Relaxed structures from a DFT study of interstitial Si in AlP (F-43m)

They can include metastable forms and reference structures, such as a clean host or a free molecule. Learned potentials proposed many of the starting structures, and made any amorphous part.

A periodic cell (Al27P27Si, charge +2), relaxed in r2SCAN:
55
Lattice="-8.2175 0 8.2175 0 8.2175 8.2175 -8.2175 8.2175 0" pbc="T T T"
Al -0.01 0.01 0.015
Al -2.729 2.726 0.029
Al -5.516 5.51 0.031
Al -2.728 0.019 2.732
Al -0.022 2.725 2.734
Al -8.215 5.511 2.732
Al -5.517 8.214 2.731
Al -5.483 2.759 2.761
Al -2.755 5.489 2.758
P -4.12 4.13 4.123
P -6.86 6.862 4.132
P -9.606 9.605 4.128
Al -5.512 0.022 5.516
Al -8.216 2.728 5.514
Al -2.759 2.759 5.486
Al -5.487 5.487 5.49
Al -0.023 5.509 5.52
Al -8.238 8.229 5.464
Al -2.726 8.215 5.521
Al -10.863 5.587 5.593
Al -5.605 10.844 5.612
P -6.863 4.134 6.865
P -9.557 6.913 6.909
P -4.13 6.862 6.863
P -6.924 9.541 6.925
P -12.333 9.605 6.857
P -9.607 12.337 6.857
Al -5.51 2.729 8.218
Al -8.231 5.466 8.232
Al -2.728 5.511 8.219
Al -10.998 8.233 8.23
Al -5.462 8.228 8.239
Al -8.235 10.999 8.235
P -9.597 4.133 9.602
P -12.333 6.863 9.603
P -6.908 6.911 9.559
P -15.08 9.599 9.596
P -9.549 9.551 9.552
P -4.127 9.602 9.607
P -12.327 12.332 9.612
P -6.857 12.335 9.609
P -9.593 15.083 9.596
Al -5.587 5.589 10.865
Al -10.865 10.864 10.868
Al -8.229 8.232 11.002
P -9.599 6.861 12.337
P -12.341 9.615 12.344
P -6.855 9.604 12.335
P -9.611 12.334 12.332
P -12.337 15.067 12.345
P -15.058 12.329 12.355
Si -12.355 12.312 12.359
P -9.594 9.599 15.086
P -12.351 12.332 15.065
P -15.08 15.082 15.085

A periodic cell (Al27P27Si, charge +4), relaxed in r2SCAN:
55
Lattice="-8.2175 0 8.2175 0 8.2175 8.2175 -8.2175 8.2175 0" pbc="T T T"
Al -5.498 2.792 2.809
Al -8.097 5.391 2.82
Al -10.895 8.262 2.905
P -4.038 4.098 4.11
P -6.803 6.866 4.113
P -9.494 9.62 4.137
Al -8.112 2.804 5.408
Al -5.502 5.393 5.411
Al -10.903 5.503 5.497
Al -8.181 8.204 5.503
Al -13.624 8.255 5.49
Al -10.908 10.94 5.493
P -4.061 6.856 6.85
P -6.821 9.62 6.815
P -9.504 12.302 6.821
P -6.811 4.101 6.87
P -9.54 6.852 6.853
P -12.256 9.581 6.854
Al -8.182 5.497 8.211
Si -16.25 8.218 8.224
Al -10.898 8.209 8.222
Al -5.614 8.221 8.206
Al -2.762 8.21 8.224
Al -13.619 10.944 8.18
Al -8.185 10.93 8.226
Al -10.9 13.535 8.175
Al -10.907 2.908 8.253
Al -13.628 5.486 8.259
P -9.479 15.128 9.524
P -9.504 4.137 9.616
P -12.261 6.846 9.589
P -6.816 6.83 9.604
P -15.025 9.562 9.564
P -9.542 9.581 9.582
P -4.056 9.578 9.57
P -12.287 12.322 9.597
P -6.805 12.317 9.569
Al -13.621 8.174 10.949
Al -8.185 8.218 10.934
Al -10.901 10.935 10.927
Al -10.913 5.481 10.951
Al -16.381 10.975 10.969
Al -13.643 13.703 10.955
P -9.514 6.824 12.301
P -12.298 9.613 12.307
P -6.814 9.565 12.328
P -14.998 12.345 12.325
P -9.581 12.325 12.325
P -12.288 15.061 12.338
Al -10.914 8.181 13.529
Al -13.654 10.97 13.688
Al -16.391 13.692 13.687
P -12.3 12.351 15.045
P -9.5 9.51 15.141
P -15.028 15.098 15.098

A periodic cell (Al27P27Si), relaxed in r2SCAN:
55
Lattice="-8.2175 0 8.2175 0 8.2175 8.2175 -8.2175 8.2175 0" pbc="T T T"
Al -2.698 2.748 0.112
Si -0.724 0.928 0.898
Al -8.185 5.476 2.732
Al -2.715 0.087 2.761
Al -5.478 2.765 2.75
Al -5.448 8.203 2.764
P -4.095 4.13 4.115
P -6.854 6.866 4.099
P -9.553 9.627 4.151
Al -5.434 0.007 5.439
Al -8.157 2.744 5.465
Al -10.929 5.484 5.489
Al -5.496 5.478 5.465
Al -2.671 8.055 5.543
Al -8.201 8.236 5.498
Al -10.942 10.967 5.496
P -6.847 4.122 6.847
P -12.314 9.593 6.841
P -6.814 9.604 6.847
P -9.537 12.327 6.823
P -4.176 6.827 6.868
P -9.567 6.863 6.854
Al -0.708 7.246 7.265
Al -2.728 5.474 8.136
Al -5.456 2.76 8.185
Al -13.657 5.452 8.209
Al -8.196 5.506 8.227
Al -10.946 8.227 8.218
Al -5.489 8.223 8.231
Al -8.206 10.95 8.206
P -9.544 4.169 9.623
P -6.815 6.847 9.598
P -12.324 6.855 9.58
P -15.011 9.643 9.613
P -9.568 9.592 9.581
P -4.137 9.601 9.609
P -12.289 12.312 9.57
P -6.84 12.338 9.571
P -9.625 15.071 9.588
Al -8.2 8.211 10.935
Al -13.627 13.699 10.942
Al -10.944 5.505 10.957
Al -10.945 10.93 10.963
Al -16.395 11.006 10.999
P -9.513 6.814 12.292
P -6.832 9.588 12.31
P -14.938 12.288 12.301
P -9.573 12.325 12.322
P -12.267 15.084 12.317
P -12.242 9.523 12.378
Al -16.337 13.608 13.606
Al -13.606 10.926 13.717
P -14.945 14.985 14.96
P -9.546 9.611 15.094
P -12.25 12.303 15.098

A periodic cell (Al27P27Si, charge -2), relaxed in r2SCAN:
55
Lattice="-8.2175 0 8.2175 0 8.2175 8.2175 -8.2175 8.2175 0" pbc="T T T"
Al -2.731 2.731 0.012
Al -5.487 2.717 2.79
Al -2.764 5.465 2.754
Al -5.519 8.095 2.81
Al -10.945 8.206 2.758
P -9.444 9.591 3.968
P -4.103 4.116 4.115
P -6.873 6.729 4.203
Al -2.511 2.799 5.256
Al -8.249 2.735 5.532
Al -5.497 5.429 5.521
Al -10.991 5.525 5.514
Al -8.245 8.197 5.473
Al -2.758 8.217 5.496
Al -5.495 10.945 5.466
Al -8.216 13.7 5.509
Al -13.725 8.337 5.724
P -12.048 9.749 6.55
P -6.873 9.591 6.847
P -9.582 12.34 6.836
P -6.913 4.163 6.882
P -4.13 6.834 6.867
P -9.691 6.953 6.896
Al -5.181 2.991 7.909
Al -8.276 5.58 8.207
Al -5.489 8.235 8.226
Al -8.275 10.93 8.225
Al -10.991 13.653 8.231
Al -11.269 8.354 8.273
Al -5.518 13.638 8.257
Al -8.277 16.331 8.268
P -13.874 9.16 8.466
P -9.625 4.188 9.563
P -12.352 6.742 9.645
P -6.88 6.906 9.61
P -9.675 9.588 9.601
P -4.109 9.593 9.608
P -6.89 12.264 9.621
P -12.355 12.384 9.633
P -9.674 14.959 9.604
Si -15.473 9.3 10.016
Al -8.18 2.967 10.926
Al -5.469 5.578 10.995
Al -8.267 8.256 10.996
Al -11.018 10.952 10.98
Al -8.257 13.655 10.994
P -9.608 6.839 12.348
P -12.362 9.547 12.334
P -6.869 9.592 12.399
P -9.646 12.318 12.38
P -15.033 12.416 12.363
P -12.366 15.16 12.406
P -9.595 9.547 15.101
P -12.347 12.306 15.079
P -15.105 14.997 15.095

A periodic cell (Al27P27Si, charge -1, atomic moments summing to 0.4 μB), relaxed in r2SCAN:
55
Lattice="-8.2175 0 8.2175 0 8.2175 8.2175 -8.2175 8.2175 0" pbc="T T T"
Si -0.626 1.897 1.71
Al -2.619 0.06 2.653
Al -5.44 2.723 2.726
Al -2.56 5.314 2.883
Al -0.647 3.405 3.599
P -4.119 4.073 4.144
P -6.846 6.871 4.077
P -9.713 9.5 4.344
Al -5.468 5.491 5.436
Al -13.615 8.178 5.452
Al -8.187 8.19 5.522
Al -10.998 10.961 5.582
P -6.817 4.101 6.776
P -9.563 6.816 6.849
P -4.075 6.853 6.805
P -6.807 9.588 6.833
P -12.316 9.539 6.907
P -9.547 12.33 6.853
Al -8.133 5.475 8.145
Al -5.445 2.757 8.156
Al -13.589 5.436 8.221
Al -10.925 8.163 8.25
Al -5.438 8.21 8.194
Al -8.183 10.955 8.206
Al -10.918 13.691 8.194
P -9.504 4.111 9.441
P -14.958 9.502 9.399
P -12.295 12.328 9.548
P -9.522 15.049 9.527
P -6.805 6.841 9.552
P -9.547 9.579 9.566
P -4.087 9.584 9.558
P -6.795 12.316 9.572
P -12.207 6.742 9.662
Al -13.656 8.174 10.911
Al -8.168 8.218 10.929
Al -10.935 10.944 10.919
Al -13.635 13.709 10.929
Al -8.184 13.684 10.915
P -9.501 6.874 12.313
P -12.32 9.577 12.28
P -6.779 9.555 12.299
P -9.555 12.317 12.28
P -14.937 12.365 12.337
P -12.236 15.077 12.261
Al -10.925 8.2 13.608
Al -8.174 10.93 13.619
Al -13.645 10.949 13.687
Al -16.379 13.676 13.668
Al -10.926 13.674 13.666
P -9.518 9.525 14.935
P -14.956 14.987 15.016
P -12.237 12.27 15.062
Al -16.36 16.353 16.293
Al -10.841 10.835 16.39

A periodic cell (Al27P27Si, charge +1, atomic moments summing to 0.3 μB), relaxed in r2SCAN:
55
Lattice="-8.2175 0 8.2175 0 8.2175 8.2175 -8.2175 8.2175 0" pbc="T T T"
Al -2.721 2.745 0.107
Si -0.767 0.949 0.933
Al -8.165 5.465 2.748
Al -5.465 8.185 2.747
Al -2.736 0.083 2.766
Al -5.473 2.758 2.759
P -4.09 4.123 4.117
P -6.849 6.864 4.112
P -9.551 9.618 4.146
Al -13.64 8.232 5.439
Al -8.149 2.75 5.457
Al -10.926 5.484 5.491
Al -5.482 5.473 5.465
Al -2.752 8.135 5.464
Al -8.202 8.231 5.502
Al -10.941 10.97 5.494
P -6.843 4.125 6.848
P -12.304 9.593 6.848
P -6.82 9.605 6.846
P -9.528 12.343 6.833
P -4.143 6.848 6.856
P -9.568 6.861 6.854
Al -0.621 7.291 7.309
Al -5.463 2.751 8.175
Al -13.635 5.435 8.233
Al -2.763 5.447 8.154
Al -8.197 5.506 8.223
Al -10.938 8.223 8.22
Al -5.493 8.226 8.231
Al -8.193 10.951 8.222
P -9.539 4.157 9.615
P -6.821 6.847 9.599
P -12.307 6.852 9.588
P -15.029 9.61 9.589
P -9.564 9.589 9.585
P -4.143 9.595 9.608
P -12.299 12.311 9.569
P -6.827 12.333 9.583
P -9.607 15.068 9.585
Al -8.192 8.218 10.947
Al -10.931 10.944 10.948
Al -13.632 13.709 10.939
Al -10.94 5.492 10.969
Al -16.393 11 11
P -9.523 6.83 12.333
P -12.289 9.565 12.327
P -6.826 9.585 12.32
P -14.944 12.288 12.29
P -9.574 12.325 12.324
P -12.27 15.075 12.318
Al -16.326 13.594 13.596
Al -13.626 10.936 13.72
P -14.922 14.952 14.95
P -9.557 9.579 15.068
P -12.251 12.299 15.088

A periodic cell (Al27P27Si, charge +3, atomic moments summing to 0.3 μB), relaxed in r2SCAN:
55
Lattice="-8.2175 0 8.2175 0 8.2175 8.2175 -8.2175 8.2175 0" pbc="T T T"
Al -5.5 2.788 2.809
Al -8.11 5.412 2.792
Al -10.912 8.237 2.885
P -4.045 4.105 4.111
P -6.804 6.868 4.107
P -9.514 9.61 4.13
Al -8.081 2.779 5.418
Al -5.492 5.406 5.418
Al -10.899 5.488 5.49
Al -8.183 8.207 5.494
Al -13.627 8.25 5.487
Al -10.906 10.952 5.488
P -4.067 6.847 6.85
P -12.256 9.588 6.849
P -6.821 9.613 6.822
P -9.514 12.316 6.833
P -6.797 4.113 6.863
P -9.54 6.849 6.851
Al -10.905 2.857 8.242
Al -13.628 5.484 8.249
Al -8.177 5.49 8.21
Si -16.262 8.225 8.203
Al -10.897 8.215 8.218
Al -5.594 8.223 8.22
Al -2.761 8.214 8.229
Al -13.626 10.948 8.18
Al -8.18 10.941 8.226
Al -10.912 13.549 8.202
P -9.493 15.124 9.538
P -9.518 4.131 9.603
P -12.259 6.847 9.586
P -6.819 6.83 9.606
P -15.027 9.567 9.553
P -9.537 9.584 9.585
P -4.068 9.586 9.589
P -12.294 12.308 9.607
P -6.801 12.325 9.57
Al -13.626 8.18 10.945
Al -8.176 8.223 10.945
Al -10.893 10.942 10.944
Al -10.911 5.478 10.954
Al -16.397 10.965 10.96
Al -13.647 13.7 10.963
P -9.519 6.833 12.306
P -12.297 9.611 12.308
P -6.795 9.57 12.322
P -15.008 12.331 12.323
P -9.553 12.321 12.331
P -12.294 15.055 12.351
Al -10.91 8.195 13.558
Al -13.651 10.967 13.694
Al -16.389 13.695 13.688
P -9.492 9.536 15.114
P -12.291 12.344 15.052
P -15.019 15.102 15.087

A periodic cell (Al27P27Si, charge +2), relaxed in r2SCAN:
55
Lattice="-8.2175 0 8.2175 0 8.2175 8.2175 -8.2175 8.2175 0" pbc="T T T"
Al -2.81 5.521 2.816
Al -5.431 8.147 2.789
Al -8.233 10.949 2.876
P -4.107 4.074 4.11
P -6.87 6.841 4.108
P -9.611 9.556 4.134
Al -5.4 5.521 5.408
Al -2.788 8.14 5.431
Al -8.213 8.214 5.494
Al -5.494 10.94 5.494
Al -10.946 10.95 5.492
Al -8.23 13.672 5.494
P -6.832 4.091 6.839
P -9.607 6.851 6.831
P -12.304 9.555 6.828
P -4.106 6.839 6.871
P -6.853 9.579 6.853
P -9.584 12.31 6.855
Si -8.22 2.744 8.216
Al -8.219 5.575 8.219
Al -10.944 8.213 8.226
Al -5.491 8.214 8.213
Al -13.559 10.948 8.208
Al -8.218 10.941 8.219
Al -2.873 10.945 8.228
Al -10.944 13.672 8.208
Al -5.492 13.673 8.231
Al -8.221 16.289 8.222
P -9.601 4.09 9.602
P -12.33 6.841 9.568
P -6.832 6.854 9.604
P -15.073 9.576 9.583
P -9.585 9.581 9.585
P -4.133 9.556 9.609
P -12.307 12.339 9.606
P -6.854 12.31 9.585
P -9.607 15.036 9.608
Al -8.225 8.214 10.944
Al -10.944 10.94 10.945
Al -5.49 10.95 10.948
Al -8.207 13.673 10.947
Al -13.694 13.691 10.962
Al -10.966 16.418 10.966
P -9.566 6.839 12.331
P -12.328 9.607 12.328
P -6.83 9.555 12.304
P -15.05 12.339 12.347
P -9.604 12.338 12.31
P -12.33 15.056 12.327
Al -8.21 10.943 13.568
Al -10.966 13.692 13.69
Al -13.692 16.418 13.692
P -12.347 12.34 15.049
P -9.585 9.57 15.072
P -15.05 15.038 15.05

A periodic cell (Al27P27Si, charge +1, atomic moments summing to 0.3 μB), relaxed in r2SCAN:
55
Lattice="-8.2175 0 8.2175 0 8.2175 8.2175 -8.2175 8.2175 0" pbc="T T T"
Al -8.204 10.852 2.793
P -4.001 3.913 4.017
P -6.843 6.796 4.131
P -9.563 9.478 4.16
Al -4.599 6.018 4.628
Al -10.917 10.858 5.524
Al -5.494 10.937 5.509
Al -8.217 13.641 5.506
Al -8.232 8.16 5.614
Si -6.446 6.206 6.453
P -6.904 4.037 6.912
P -9.639 6.77 6.914
P -4.114 6.81 6.866
P -12.338 9.543 6.875
P -6.864 9.595 6.885
P -9.595 12.274 6.867
Al -2.775 10.858 8.223
Al -5.49 13.639 8.234
Al -8.214 16.379 8.234
Al -8.29 5.391 8.309
Al -10.986 8.167 8.258
Al -5.591 8.163 8.255
Al -13.672 10.911 8.259
Al -8.248 10.915 8.262
Al -10.947 13.6 8.256
P -9.575 3.946 9.595
P -12.318 6.757 9.618
P -15.05 9.522 9.611
P -9.608 9.538 9.623
P -4.139 9.485 9.584
P -12.346 12.298 9.624
P -6.855 12.273 9.609
P -9.595 15.027 9.612
P -6.9 6.775 9.655
Al -10.879 5.34 10.893
Al -5.509 10.86 10.933
Al -13.627 8.193 10.963
Al -8.246 8.166 11.004
Al -10.958 10.928 10.974
Al -8.241 13.597 10.964
Al -13.719 13.652 11.008
Al -10.976 16.377 10.993
P -9.607 6.755 12.336
P -15.087 12.27 12.349
P -6.864 9.544 12.35
P -12.331 9.586 12.352
P -9.607 12.295 12.361
P -12.346 15.025 12.361
Al -10.941 8.196 13.653
Al -8.247 10.905 13.689
Al -10.993 13.649 13.731
Al -13.713 16.393 13.725
P -9.591 9.523 15.074
P -12.335 12.27 15.1
P -15.072 15.016 15.089

A periodic cell (Al27P27Si), relaxed in r2SCAN:
55
Lattice="-8.2175 0 8.2175 0 8.2175 8.2175 -8.2175 8.2175 0" pbc="T T T"
Al -8.239 10.9 2.714
Al -5.505 2.755 2.755
P -4.115 4.119 4.107
P -6.859 6.868 4.109
P -9.622 9.545 4.084
Al -2.757 2.712 5.441
Al -8.219 2.77 5.468
Al -10.977 5.478 5.501
Al -5.498 5.451 5.47
Al -13.712 8.215 5.498
Al -8.237 8.221 5.492
Al -5.457 10.892 5.499
P -4.132 6.865 6.848
P -12.34 9.602 6.845
P -9.517 12.213 6.763
P -6.864 4.132 6.853
P -9.607 6.856 6.858
P -6.829 9.54 6.883
Al -1.807 6.185 7.277
Al -5.511 2.738 8.193
Al -10.969 2.764 8.222
Al -8.252 5.478 8.231
Al -10.974 8.23 8.223
Al -8.194 10.93 8.225
Al -5.496 8.192 8.325
Si -3.662 6.222 9.125
P -15.083 9.56 9.544
P -9.596 4.096 9.599
P -6.905 6.822 9.63
P -12.339 6.855 9.588
P -9.599 9.604 9.59
P -4.128 9.638 9.601
P -12.399 12.289 9.642
P -6.861 12.337 9.582
P -9.596 15.106 9.596
Al -10.961 5.482 10.944
Al -13.692 8.233 10.952
Al -8.25 8.216 10.963
Al -2.848 8.2 10.973
Al -10.946 10.954 10.981
Al -13.765 13.661 11.016
Al -8.222 13.676 10.96
P -9.56 6.803 12.308
P -6.866 9.591 12.332
P -15.053 12.214 12.313
P -9.603 12.35 12.326
P -12.281 9.548 12.352
P -12.376 15.041 12.371
Al -16.37 13.61 13.622
Al -10.843 8.188 13.728
P -15.064 15.025 15.032
P -9.583 9.667 15.064
P -12.347 12.315 15.065
Al -8.24 8.203 16.334
Al -13.696 13.7 16.429

A periodic cell (Al27P27Si, atomic moments summing to 0.6 μB), relaxed in r2SCAN:
55
Lattice="-8.2175 0 8.2175 0 8.2175 8.2175 -8.2175 8.2175 0" pbc="T T T"
Al -8.252 10.897 2.724
P -4.107 4.102 4.091
P -6.842 6.872 4.089
P -9.629 9.51 4.067
Al -2.76 2.688 5.424
Al -5.467 5.467 5.441
Al -8.214 2.78 5.464
Al -10.98 5.486 5.499
Al -13.716 8.232 5.518
Al -8.221 8.216 5.484
Al -5.473 10.89 5.51
P -6.854 4.161 6.837
P -4.068 6.886 6.766
P -9.497 12.177 6.756
P -9.603 6.864 6.852
P -6.797 9.495 6.898
P -12.34 9.617 6.858
Al -1.966 6.02 7.441
Al -8.153 0.036 8.144
Al -5.501 2.781 8.189
Al -8.249 5.486 8.229
Al -10.968 8.234 8.217
Al -8.165 10.897 8.231
Al -2.741 10.95 8.211
Al -5.439 8.115 8.33
Si -3.8 6.279 9.302
P -9.528 15.119 9.546
P -9.59 4.084 9.582
P -12.331 6.849 9.577
P -15.047 9.609 9.555
P -9.61 9.616 9.591
P -4.115 9.619 9.594
P -6.842 12.32 9.576
P -6.924 6.824 9.65
P -12.415 12.341 9.657
Al -10.958 5.467 10.932
Al -2.845 8.142 10.94
Al -13.688 8.234 10.934
Al -8.196 13.687 10.934
Al -8.265 8.231 10.968
Al -10.945 11.004 10.962
Al -5.493 10.95 10.963
Al -13.822 13.655 11.074
P -9.579 6.814 12.308
P -12.309 9.609 12.295
P -6.867 9.594 12.335
P -9.591 12.377 12.319
P -15.099 12.215 12.355
P -12.396 15.047 12.389
Al -10.897 8.253 13.619
Al -16.401 13.642 13.651
P -9.573 9.622 15.038
P -15.059 15.033 15.045
P -12.334 12.301 15.058
Al -13.685 13.684 16.424

A periodic cell (Al27P27Si, charge -1, atomic moments summing to 0.3 μB), relaxed in r2SCAN:
55
Lattice="-8.2175 0 8.2175 0 8.2175 8.2175 -8.2175 8.2175 0" pbc="T T T"
Al -2.732 5.45 2.741
Al -8.233 10.891 2.734
P -4.086 4.066 4.104
P -6.817 6.84 4.087
P -9.608 9.494 4.062
Al -5.445 5.457 5.447
Al -8.209 2.754 5.475
Al -8.185 8.203 5.468
Al -10.953 10.872 5.457
Al -5.458 10.895 5.511
Al -8.231 13.615 5.512
P -6.837 4.127 6.841
P -9.572 6.848 6.846
P -4.029 6.803 6.765
P -9.55 12.2 6.83
P -6.775 9.489 6.893
P -12.348 9.564 6.853
Al -10.849 13.644 8.115
Al -5.474 2.745 8.187
Al -8.213 5.45 8.229
Al -5.337 8.096 8.238
Al -16.375 8.204 8.206
Al -10.94 8.218 8.225
Al -8.173 10.867 8.231
Al -5.467 13.668 8.226
P -12.223 12.295 9.492
P -9.506 15.023 9.52
P -9.568 4.083 9.588
P -12.305 6.828 9.579
P -6.859 6.857 9.599
P -15.034 9.596 9.569
P -9.56 9.554 9.633
P -4.077 9.595 9.577
P -6.827 12.282 9.581
Si -4.462 6.206 9.973
Al -10.953 16.324 10.846
Al -13.67 8.213 10.939
Al -8.178 13.678 10.931
Al -5.46 10.93 10.957
Al -10.916 10.958 10.96
Al -8.213 8.169 11.057
Al -6.342 6.149 11.843
P -12.303 9.595 12.308
P -6.842 9.616 12.343
P -9.575 12.347 12.319
P -9.597 6.782 12.356
P -15.111 12.183 12.384
P -12.329 15.098 12.368
Al -10.93 8.206 13.646
Al -5.552 8.186 13.73
Al -10.954 13.673 13.702
P -9.56 9.574 15.05
P -12.311 12.304 15.062
P -15.076 15.007 15.09
Al -10.928 10.936 16.423

A periodic cell (Al27P27Si, charge -2), relaxed in r2SCAN:
55
Lattice="-8.2175 0 8.2175 0 8.2175 8.2175 -8.2175 8.2175 0" pbc="T T T"
Al -8.116 5.646 2.638
Al -2.797 0.069 2.758
Al -2.783 5.434 2.753
Al -5.53 8.144 2.774
Al -8.232 10.952 2.751
P -4.17 4.091 4.142
P -9.624 9.623 4.145
P -6.896 6.875 4.188
Al -2.794 2.743 5.538
Al -5.543 5.446 5.522
Al -2.774 8.159 5.51
Al -8.234 8.286 5.535
Al -8.234 13.652 5.526
Al -11.091 5.787 5.6
P -6.907 4.067 6.865
P -4.155 6.811 6.893
P -9.584 6.951 6.928
P -12.371 9.565 6.893
P -6.861 9.631 6.899
P -9.62 12.309 6.918
Al -8.254 5.461 8.214
Al -5.513 8.214 8.249
Al -5.462 13.636 8.208
Al -10.999 8.203 8.287
Al -13.736 10.946 8.252
Al -8.262 10.943 8.341
Al -11.001 13.667 8.286
Al -8.257 16.361 8.265
P -9.618 4.085 9.581
P -12.37 6.807 9.608
P -6.879 6.824 9.613
P -15.099 9.546 9.615
P -9.663 9.521 9.636
P -4.157 9.628 9.592
P -12.354 12.286 9.64
P -6.806 12.343 9.551
P -9.669 15.096 9.64
Al -8.257 8.179 10.998
Al -5.585 10.941 10.998
Al -13.701 13.679 10.99
Al -10.986 10.935 11.052
P -8.795 11.89 11.51
P -12.39 9.459 12.321
P -12.419 15.173 12.319
P -9.619 6.775 12.358
P -6.89 9.523 12.396
P -15.066 12.304 12.356
Si -10.431 11.957 13.164
Al -5.551 8.207 13.741
Al -13.643 10.927 13.7
Al -8.318 10.938 13.705
P -9.582 9.455 15.118
P -12.338 12.324 15.074
P -15.085 15.023 15.112
Al -10.959 10.924 16.375

A periodic cell (Al27P27Si, charge -1, atomic moments summing to 0.3 μB), relaxed in r2SCAN:
55
Lattice="-8.2175 0 8.2175 0 8.2175 8.2175 -8.2175 8.2175 0" pbc="T T T"
Al -8.236 10.896 2.723
P -4.107 4.107 4.094
P -6.856 6.864 4.106
P -9.635 9.514 4.059
Al -2.741 2.699 5.434
Al -8.218 2.78 5.467
Al -5.462 5.474 5.459
Al -13.697 8.241 5.524
Al -8.23 8.227 5.488
Al -5.468 10.889 5.498
P -6.857 4.158 6.84
P -9.6 6.847 6.849
P -4.097 6.878 6.806
P -9.524 12.206 6.774
P -6.799 9.503 6.899
P -12.331 9.628 6.868
Al -1.861 6.165 7.343
Al -5.514 2.768 8.204
Al -8.25 5.479 8.242
Al -10.969 8.224 8.215
Al -8.186 10.912 8.208
Al -2.743 10.944 8.214
Al -5.447 8.097 8.346
Si -3.731 6.202 9.209
P -15.06 9.584 9.544
P -9.601 4.08 9.59
P -12.341 6.853 9.587
P -9.623 9.625 9.58
P -4.128 9.619 9.6
P -6.852 12.327 9.569
P -9.546 15.124 9.564
P -6.941 6.831 9.657
P -12.432 12.313 9.67
Al -10.954 5.479 10.937
Al -2.862 8.115 10.927
Al -8.213 13.699 10.926
Al -13.696 8.238 10.954
Al -8.279 8.24 10.954
Al -10.957 10.989 10.976
Al -5.501 10.957 10.963
Al -13.792 13.678 11.042
P -9.562 6.816 12.285
P -12.285 9.577 12.327
P -6.867 9.588 12.333
P -15.085 12.231 12.345
P -9.592 12.377 12.319
P -12.399 15.051 12.4
Al -10.859 8.186 13.684
Al -16.406 13.654 13.661
Al -10.991 13.696 13.716
P -9.567 9.64 15.044
P -15.032 15.042 15.026
P -12.338 12.298 15.071
Al -8.191 8.203 16.337
Al -13.69 13.698 16.419

A periodic cell (Al64P64Si, charge +2), relaxed in r2SCAN:
129
Lattice="-10.9567 0 10.9567 0 10.9567 10.9567 -10.9567 10.9567 0" pbc="T T T"
Al -0.011 0.006 0.012
Al -2.726 2.722 0.013
Al -5.456 5.452 0.009
Al -8.244 8.237 0.014
Al -2.728 0.006 2.728
Al -5.468 2.738 2.742
Al -0.012 2.722 2.727
Al -8.213 5.479 2.746
Al -2.741 5.464 2.742
Al -10.955 8.223 2.742
Al -5.482 8.211 2.746
Al -8.228 10.951 2.742
P -4.114 4.112 4.115
P -6.847 6.846 4.11
P -9.582 9.579 4.115
P -12.328 12.324 4.111
Al -5.456 0.008 5.457
Al -8.215 2.743 5.481
Al -2.741 2.738 5.47
Al -10.951 5.479 5.483
Al -5.483 5.479 5.484
Al -0.008 5.451 5.456
Al -13.681 8.238 5.455
Al -8.213 8.21 5.484
Al -2.745 8.211 5.482
Al -5.482 10.949 5.483
Al -10.955 10.951 5.468
Al -8.244 13.682 5.455
P -6.848 4.106 6.848
P -9.587 6.846 6.849
P -4.109 6.846 6.848
P -12.326 9.582 6.849
P -6.848 9.586 6.849
P -15.069 12.324 6.848
P -9.584 12.324 6.848
P -12.325 15.068 6.847
Al -8.238 0.009 8.238
Al -10.954 2.738 8.227
Al -5.481 2.743 8.215
Al -13.685 5.454 8.239
Al -8.213 5.479 8.214
Al -2.745 5.479 8.214
Al -10.951 8.211 8.215
Al -5.483 8.21 8.214
Al -0.011 8.237 8.244
Al -8.214 10.949 8.215
Al -13.671 10.979 8.202
Al -2.741 10.951 8.229
Al -10.987 13.663 8.2
Al -5.454 13.683 8.244
Al -16.316 8.332 8.329
Al -8.348 16.3 8.349
P -9.582 4.111 9.582
P -12.328 6.846 9.585
P -6.849 6.846 9.587
P -9.582 9.581 9.582
P -4.114 9.579 9.582
P -17.804 12.324 9.583
P -12.328 12.323 9.597
P -6.847 12.325 9.584
P -15.07 15.069 9.583
P -12.326 17.802 9.584
P -14.998 9.656 9.657
P -9.669 14.983 9.668
Al -10.949 10.945 10.949
Al -8.226 2.738 10.954
Al -10.954 5.464 10.954
Al -5.482 5.479 10.951
Al -13.671 8.198 10.982
Al -8.215 8.211 10.95
Al -2.741 8.223 10.955
Al -16.451 10.98 10.984
Al -5.467 10.951 10.955
Al -13.706 13.7 10.95
Al -8.2 13.663 10.987
Al -10.988 16.447 10.989
P -12.326 4.108 12.327
P -15.07 6.845 12.324
P -9.585 6.847 12.327
P -17.805 9.581 12.326
P -12.328 9.592 12.327
P -6.849 9.583 12.326
P -20.54 12.324 12.325
P -15.058 12.323 12.328
P -9.596 12.323 12.328
P -4.111 12.323 12.328
P -17.805 15.067 12.327
P -12.329 15.051 12.329
P -6.847 15.067 12.325
P -15.069 17.802 12.326
P -9.584 17.801 12.328
P -12.326 20.538 12.326
Al -8.238 5.455 13.684
Al -10.982 8.198 13.671
Al -5.455 8.237 13.682
Al -13.705 10.945 13.706
Al -8.202 10.979 13.671
Al -16.452 13.667 13.67
Al -10.95 13.7 13.706
Al -13.669 16.447 13.67
P -9.657 9.655 14.998
P -14.995 14.992 14.994
P -12.324 6.845 15.07
P -15.072 9.58 15.072
P -17.806 12.326 15.07
P -12.328 12.324 15.059
P -6.848 12.323 15.069
P -20.552 15.056 15.055
P -9.583 15.07 15.07
P -17.8 17.801 15.085
P -12.326 17.802 15.069
P -15.059 20.548 15.059
Al -8.328 8.333 16.316
Al -16.315 16.32 16.315
Al -10.983 10.98 16.452
Al -13.671 13.667 16.452
P -12.325 9.58 17.805
P -15.07 12.326 17.806
P -9.583 12.324 17.804
P -17.808 15.088 17.807
P -12.328 15.067 17.806
P -20.517 17.799 17.812
Si -17.82 17.778 17.822
P -15.085 17.802 17.801
P -17.805 20.521 17.806
P -12.324 12.323 20.541
P -17.812 17.8 20.518
P -15.054 15.055 20.553
P -20.55 20.55 20.551
